Relaxed structures: Al4N3P

In Al4N3P, every P atom was replaced by As or Sb. Each began in the structure of Al4N3P, and the atoms and the lattice relaxed within its symmetry.

Al4N3P (Cm), relaxed in MS-B86bl (VASP):
{"group": "Cm", "cell": {"a": 12.138, "b": 3.313, "c": 5.734, "beta": 117.31}, "sites": [["Al", "2a", 0.0009, 0, 0.6996], ["Al", "2a", 0.2489, 0.5, 0.0874], ["Al", "2a", 0.273, 0, 0.5988], ["Al", "2a", 0.4788, 0, 0.1139], ["N", "2a", 0.0594, 0.5, 0.8961], ["N", "2a", 0.3017, 0, 0.9689], ["N", "2a", 0.3225, 0.5, 0.4932], ["P", "2a", 0.0648, 0, 0.3921]]}

Al4N3As (Cm), relaxed in r2SCAN (VASP):
{"group": "Cm", "cell": {"a": 12.167, "b": 3.327, "c": 5.755, "beta": 116.82}, "sites": [["Al", "2a", 0.0246, 0.5, 0.8932], ["Al", "2a", 0.2234, 0.5, 0.3989], ["Al", "2a", 0.2525, 0, 0.9144], ["Al", "2a", 0.4992, 0.5, 0.296], ["As", "2a", 0.4336, 0.5, 0.608], ["N", "2a", 0.1754, 0, 0.5021], ["N", "2a", 0.1993, 0.5, 0.032], ["N", "2a", 0.4421, 0, 0.1054]]}

Al4N3As (Cm), relaxed in PBEsol (ABINIT):
{"group": "Cm", "cell": {"a": 12.212, "b": 3.316, "c": 5.765, "beta": 116.8}, "sites": [["Al", "2a", 0.001, 0, 0.7056], ["Al", "2a", 0.2474, 0.5, 0.0864], ["Al", "2a", 0.2773, 0, 0.6011], ["Al", "2a", 0.474, 0, 0.1043], ["As", "2a", 0.0671, 0, 0.3936], ["N", "2a", 0.0586, 0.5, 0.896], ["N", "2a", 0.2998, 0, 0.9667], ["N", "2a", 0.325, 0.5, 0.4962]]}

Al4N3As (Cm), relaxed in MS-B86bl (VASP):
{"group": "Cm", "cell": {"a": 12.266, "b": 3.343, "c": 5.798, "beta": 116.88}, "sites": [["Al", "2a", 0.0253, 0.5, 0.8951], ["Al", "2a", 0.2231, 0.5, 0.3993], ["Al", "2a", 0.2521, 0, 0.9143], ["Al", "2a", 0.4992, 0.5, 0.2945], ["As", "2a", 0.4337, 0.5, 0.6073], ["N", "2a", 0.1751, 0, 0.5023], ["N", "2a", 0.1999, 0.5, 0.0328], ["N", "2a", 0.4415, 0, 0.1044]]}
